Relaxed structures: Pd5Ge

In Pd5Ge, one Pd atom in 30 (next to 2 Ge and 9 Pd) was replaced by Ag or Pt. All runs used one cell of 36 atoms, in which the atoms and the lattice relaxed.

Pd5Ge (C2/m), relaxed in HSE06:
{"group": "C2/m", "cell": {"a": 5.519, "b": 7.745, "c": 8.463, "beta": 98.27}, "sites": [["Ge", "4i", 0.2262, 0, 0.2077], ["Pd", "4g", 0, 0.1867, 0], ["Pd", "4i", 0.154, 0.5, 0.1475], ["Pd", "4i", 0.2453, 0.5, 0.4959], ["Pd", "8j", 0.0368, 0.2421, 0.6744]]}

Ag substituting for Pd (next to 2 Ge and 9 Pd) in Pd5Ge (C2/m), 1 in 30, relaxed in r2SCAN:
{"group": "C2", "cell": {"a": 16.594, "b": 7.738, "c": 10.751, "beta": 128.42}, "sites": [["Ag", "2a", 0, 0.8667, 0], ["Ge", "4c", 0.0225, 0.1671, 0.7917], ["Ge", "4c", 0.15, 0.659, 0.2172], ["Ge", "4c", 0.1887, 0.6666, 0.7923], ["Pd", "2a", 0, 0.489, 0], ["Pd", "4c", 0.0663, 0.6667, 0.8529], ["Pd", "4c", 0.0685, 0.9246, 0.6732], ["Pd", "4c", 0.0695, 0.4071, 0.6737], ["Pd", "4c", 0.079, 0.6648, 0.4934], ["Pd", "4c", 0.087, 0.1659, 0.5056], ["Pd", "4c", 0.0973, 0.9057, 0.3245], ["Pd", "4c", 0.0976, 0.4253, 0.3274], ["Pd", "4c", 0.1008, 0.1729, 0.1477], ["Pd", "4c", 0.1667, 0.3546, 0.0002], ["Pd", "4c", 0.1673, 0.9805, 0.9997], ["Pd", "4c", 0.2327, 0.1665, 0.8525], ["Pd", "4c", 0.2335, 0.905, 0.6709], ["Pd", "4c", 0.2367, 0.4246, 0.6752], ["Pd", "4c", 0.2447, 0.1651, 0.4906]]}

Ag substituting for Pd (next to 2 Ge and 9 Pd) in Pd5Ge (C2/m), 1 in 30, relaxed in PBEsol:
{"group": "C2", "cell": {"a": 16.507, "b": 7.659, "c": 10.628, "beta": 128.29}, "sites": [["Ag", "2a", 0, 0.8676, 0], ["Ge", "4c", 0.0223, 0.1674, 0.7945], ["Ge", "4c", 0.1491, 0.6599, 0.2126], ["Ge", "4c", 0.1885, 0.6668, 0.7952], ["Pd", "2a", 0, 0.4831, 0], ["Pd", "4c", 0.0641, 0.6667, 0.8532], ["Pd", "4c", 0.0676, 0.9246, 0.6727], ["Pd", "4c", 0.0684, 0.4076, 0.673], ["Pd", "4c", 0.0787, 0.6651, 0.4927], ["Pd", "4c", 0.0874, 0.166, 0.5064], ["Pd", "4c", 0.0984, 0.9062, 0.3255], ["Pd", "4c", 0.0987, 0.4251, 0.3279], ["Pd", "4c", 0.103, 0.1717, 0.1478], ["Pd", "4c", 0.1668, 0.3578, 0.0002], ["Pd", "4c", 0.1672, 0.9775, 0.9998], ["Pd", "4c", 0.2306, 0.1668, 0.8526], ["Pd", "4c", 0.2328, 0.9055, 0.6707], ["Pd", "4c", 0.2355, 0.4247, 0.6743], ["Pd", "4c", 0.2447, 0.1653, 0.4907]]}

Ag substituting for Pd (next to 2 Ge and 9 Pd) in Pd5Ge (C2/m), 1 in 30, relaxed in HSE06:
{"group": "C2", "cell": {"a": 16.56, "b": 7.751, "c": 10.758, "beta": 128.52}, "sites": [["Ag", "2a", 0, 0.8666, 0], ["Ge", "4c", 0.0225, 0.1673, 0.791], ["Ge", "4c", 0.1509, 0.6584, 0.2189], ["Ge", "4c", 0.1886, 0.6667, 0.7919], ["Pd", "2a", 0, 0.4911, 0], ["Pd", "4c", 0.0667, 0.6669, 0.8529], ["Pd", "4c", 0.0693, 0.9241, 0.6737], ["Pd", "4c", 0.0704, 0.4076, 0.6746], ["Pd", "4c", 0.0798, 0.6645, 0.4953], ["Pd", "4c", 0.0863, 0.1659, 0.5038], ["Pd", "4c", 0.0964, 0.9058, 0.3237], ["Pd", "4c", 0.0968, 0.4253, 0.3266], ["Pd", "4c", 0.1002, 0.1729, 0.1477], ["Pd", "4c", 0.1667, 0.3537, 0.0003], ["Pd", "4c", 0.1673, 0.9815, 0.9997], ["Pd", "4c", 0.233, 0.1664, 0.8523], ["Pd", "4c", 0.2342, 0.9051, 0.6714], ["Pd", "4c", 0.2376, 0.424, 0.676], ["Pd", "4c", 0.2451, 0.165, 0.4917]]}

Pt substituting for Pd (next to 2 Ge and 9 Pd) in Pd5Ge (C2/m), 1 in 30, relaxed in r2SCAN:
{"group": "C2", "cell": {"a": 16.616, "b": 7.724, "c": 10.749, "beta": 128.7}, "sites": [["Ge", "4c", 0.0223, 0.1683, 0.791], ["Ge", "4c", 0.145, 0.6668, 0.2062], ["Ge", "4c", 0.1892, 0.6663, 0.7933], ["Pd", "2a", 0, 0.4759, 0], ["Pd", "4c", 0.066, 0.6666, 0.8524], ["Pd", "4c", 0.0692, 0.4091, 0.6733], ["Pd", "4c", 0.0695, 0.9252, 0.6735], ["Pd", "4c", 0.0797, 0.6675, 0.4943], ["Pd", "4c", 0.0874, 0.167, 0.5069], ["Pd", "4c", 0.097, 0.9091, 0.3266], ["Pd", "4c", 0.0974, 0.4257, 0.3264], ["Pd", "4c", 0.1001, 0.1642, 0.1474], ["Pd", "4c", 0.1656, 0.9791, 0.9995], ["Pd", "4c", 0.1667, 0.3543, 0.0002], ["Pd", "4c", 0.2321, 0.1668, 0.8529], ["Pd", "4c", 0.2355, 0.4256, 0.6728], ["Pd", "4c", 0.2365, 0.9077, 0.6742], ["Pd", "4c", 0.2465, 0.1671, 0.4949], ["Pt", "2a", 0, 0.8518, 0]]}

Pt substituting for Pd (next to 2 Ge and 9 Pd) in Pd5Ge (C2/m), 1 in 30, relaxed in PBEsol:
{"group": "C2", "cell": {"a": 16.522, "b": 7.645, "c": 10.625, "beta": 128.46}, "sites": [["Ge", "4c", 0.0223, 0.1681, 0.7941], ["Ge", "4c", 0.1453, 0.6662, 0.2041], ["Ge", "4c", 0.1891, 0.6664, 0.7963], ["Pd", "2a", 0, 0.4738, 0], ["Pd", "4c", 0.0638, 0.6665, 0.8524], ["Pd", "4c", 0.0682, 0.409, 0.6728], ["Pd", "4c", 0.0683, 0.9251, 0.6728], ["Pd", "4c", 0.0794, 0.6672, 0.4937], ["Pd", "4c", 0.0877, 0.167, 0.5074], ["Pd", "4c", 0.0982, 0.909, 0.3273], ["Pd", "4c", 0.0985, 0.4256, 0.3271], ["Pd", "4c", 0.1023, 0.1649, 0.1473], ["Pd", "4c", 0.1658, 0.9758, 0.9995], ["Pd", "4c", 0.1667, 0.3575, 0.0002], ["Pd", "4c", 0.2302, 0.1668, 0.8531], ["Pd", "4c", 0.2345, 0.4254, 0.6723], ["Pd", "4c", 0.2351, 0.9078, 0.6733], ["Pd", "4c", 0.2461, 0.167, 0.4939], ["Pt", "2a", 0, 0.8557, 0]]}

Pt substituting for Pd (next to 2 Ge and 9 Pd) in Pd5Ge (C2/m), 1 in 30, relaxed in HSE06:
{"group": "C2", "cell": {"a": 16.576, "b": 7.742, "c": 10.756, "beta": 128.89}, "sites": [["Ge", "4c", 0.022, 0.8346, 0.791], ["Ge", "4c", 0.145, 0.3335, 0.2065], ["Ge", "4c", 0.1889, 0.3329, 0.7928], ["Pd", "2a", 0, 0.1437, 0], ["Pd", "4c", 0.0662, 0.3334, 0.8525], ["Pd", "4c", 0.0702, 0.0762, 0.6742], ["Pd", "4c", 0.0705, 0.5912, 0.6743], ["Pd", "4c", 0.0805, 0.3341, 0.4961], ["Pd", "4c", 0.0866, 0.8336, 0.5051], ["Pd", "4c", 0.096, 0.5764, 0.3257], ["Pd", "4c", 0.0964, 0.0916, 0.3258], ["Pd", "4c", 0.1, 0.8309, 0.1474], ["Pd", "4c", 0.1656, 0.6465, 0.9995], ["Pd", "4c", 0.1667, 0.02, 0.0002], ["Pd", "4c", 0.2324, 0.8335, 0.8529], ["Pd", "4c", 0.2365, 0.0917, 0.6736], ["Pd", "4c", 0.2375, 0.5751, 0.6749], ["Pd", "4c", 0.2473, 0.8337, 0.4967], ["Pt", "2a", 0, 0.5181, 0]]}
